Computed properties of Ni2Cu2AlIn2 (Amm2)

This crystal was modelled from Co2Cu2Al3 (I4mm; itself made from Al by substitution) by replacing Co by Ni, then replacing 66.7% of the Al by In in an ordered pattern.

How was it computed?
r2SCAN: meta-GGA DFT (our DFT code), gave the structure
HSE06: hybrid DFT (our DFT code), at the r2SCAN geometry
PET-OMat-S: machine-learned potential, relaxed for itself

Computing times, on virtual CPUs of a shared AMD EPYC server
Method | k-points | One run
r2SCAN (our DFT code) | 8×8×8 | 4.1 min on 2 CPUs
r2SCAN (GPAW) | 8×8×8 | not given
r2SCAN+rVV10 (our DFT code) | 8×8×8 | 1.7 min on 2 CPUs
HSE06 (our DFT code) | 8×8×8 | 2.4 min on 16 CPUs
PET-OMat-S | n/a | under 1 s on 1 CPU
One run is the wall time to compute the 14-atom cell from scratch, at fixed geometry with those k-points, plus any analysis of its bands, orbitals and charges, which differs between methods.

A machine-learned potential finds that this structure, once disturbed, distorts and gains at least 6 meV per atom. The properties listed below are for a state with no moment on Ni. HSE06 tends to make a metal's bands too wide and its moments too large, so a GGA is often nearer to measurement. The density of states is a broadened average over interpolated bands, and can be 20% or more from the value at the Fermi level itself.

Where are the atoms?
Orthorhombic, Amm2 (No. 38), with a = 4.364 Å, b = 4.362 Å, c = 20.729 Å
In 2a (0, 0, 0.0027), 2b (1/2, 0, 0.3630), 2b (1/2, 0, 0.2048), 2a (0, 0, 0.7068)
Al 2b (1/2, 0, 0.5042), 2a (0, 0, 0.8642)
Ni 2a (0, 0, 0.4310), 2b (1/2, 0, 0.9312), 2a (0, 0, 0.1354), 2b (1/2, 0, 0.6310)
Cu 2a (0, 0, 0.2899), 2b (1/2, 0, 0.7905), 2b (1/2, 0, 0.0722), 2a (0, 0, 0.5729)

What is known of its stability?
At 0 K, PET-OMat-S finds it unstable, with imaginary vibration at the zone centre (down to 30i cm⁻¹).

What does the calculation predict?
Property | r2SCAN | HSE06 | PET-OMat-S
Formation energy (eV/atom) | −0.104 | n/a | −0.093
Volume per atom (Å³) | 14.10 | n/a | 14.49
Density of states within 0.4 eV of E_F (states/eV per atom) | 0.37 | 0.26 | n/a

It has no band gap in r2SCAN. It has none in HSE06 either.